TmMnSi3 (Cmmm)

The starting structure is that of GdNiGe3 (Cmmm), with Gd replaced by Tm, Ni replaced by Mn, and Ge replaced by Si.

VASP relaxed the atoms and the lattice in PBE, with PBE PAW potentials (Si, Mn_pv, Tm_3), a 520 eV cutoff, Gaussian smearing of 0.1 eV and 7×7×1 k-points along the computed cell's own vectors. The spins are collinear and spin–orbit coupling is left out, so no moment has an orbital part. An atom's moment is the part within a sphere round it, so the atoms' moments needn't add up to the cell's. In a test, such moments on V to Ni lay typically 0.2 to 0.4 μB from measured ordered moments. In a test, a search of spin orders like the one below ended with antiparallel spins for three in four known antiferromagnets, and with parallel ones for seven in eight ferromagnets.

Computing times, on virtual CPUs of a shared Intel Xeon server
Method | k-points | Work | Runs | Total CPU time
PBE (VASP) | 7×7×1 | 1 cell of 20 atoms, relaxed | 12 | 4 h
A total includes any relaxation, mostly from another method's geometry, and further runs for band edges, spin states, other properties or references, whose cells and meshes can differ.

A machine-learned potential finds that the relaxed structure, once disturbed, distorts and gains about 6 meV per atom or more. The 4f electrons of Tm are frozen in the core, as in Tm³⁺, so no computed moment includes theirs. By Hund's rules the free ion has 7 μB, from spin and orbit together, and a crystal's field can lower that. The PBE formation energy is against the pure elements, each relaxed by the same method, and has no fitted corrections. In a test on known compounds, such values lay typically 0.05 eV per atom from measured enthalpies, and over 0.18 in one case of ten. It doesn't show whether the crystal is stable against other compounds.

The crystal is orthorhombic (Cmmm). Its 20-atom cell in POSCAR format:
TmMnSi3
1.0
3.8866 0 0
0 0 3.929
0 -21.8883 0
Si Mn Tm
12 4 4
Direct
0.5 0 0.7825
0 0 0.7175
0.5 0.5 0.9454
0 0.5 0.5546
0.5 0 0.5542
0 0 0.9458
0 0 0.2825
0.5 0 0.2175
0 0.5 0.4454
0.5 0.5 0.0546
0 0 0.0542
0.5 0 0.4458
0.5 0 0.8887
0 0 0.6113
0 0 0.3887
0.5 0 0.1113
0.5 0.5 0.6697
0 0.5 0.8303
0 0.5 0.1697
0.5 0.5 0.3303

Spin moments in μB, without the 4f electrons of Tm, in the same order of atoms:
PBE: −0.02 0.02 −0.02 0.02 0.02 −0.02 0.02 −0.02 0.02 −0.02 −0.02 0.02 1.74 −1.74 −1.74 1.74 −0.06 0.06 0.06 −0.06

Property | Method and value
Net spin moment of the 20-atom cell, without the 4f electrons of Tm | PBE gives 0.00 μB
Formation energy | PBE gives −0.421 eV/atom
Volume | PBE gives 16.71 Å³ per atom

In PBE the state given has antiparallel spins that cancel, and no gap or one of under 0.1 eV. Its spins started with sizes of 4 μB on Mn. The cell was doubled to hold this order. The crystal was first relaxed from a start with parallel spins, and two other patterns of signs were then tried at that geometry. The lower lay 12 meV per atom of Mn below the first state, so it was relaxed in its turn and is the one given. The first had parallel spins, with a net moment of 7.62 μB for this cell. An order that wasn't tried may lie lower. The relaxation kept the symmetry of the atoms and their starting spins. Any distortions of under 0.02 Å were then averaged out.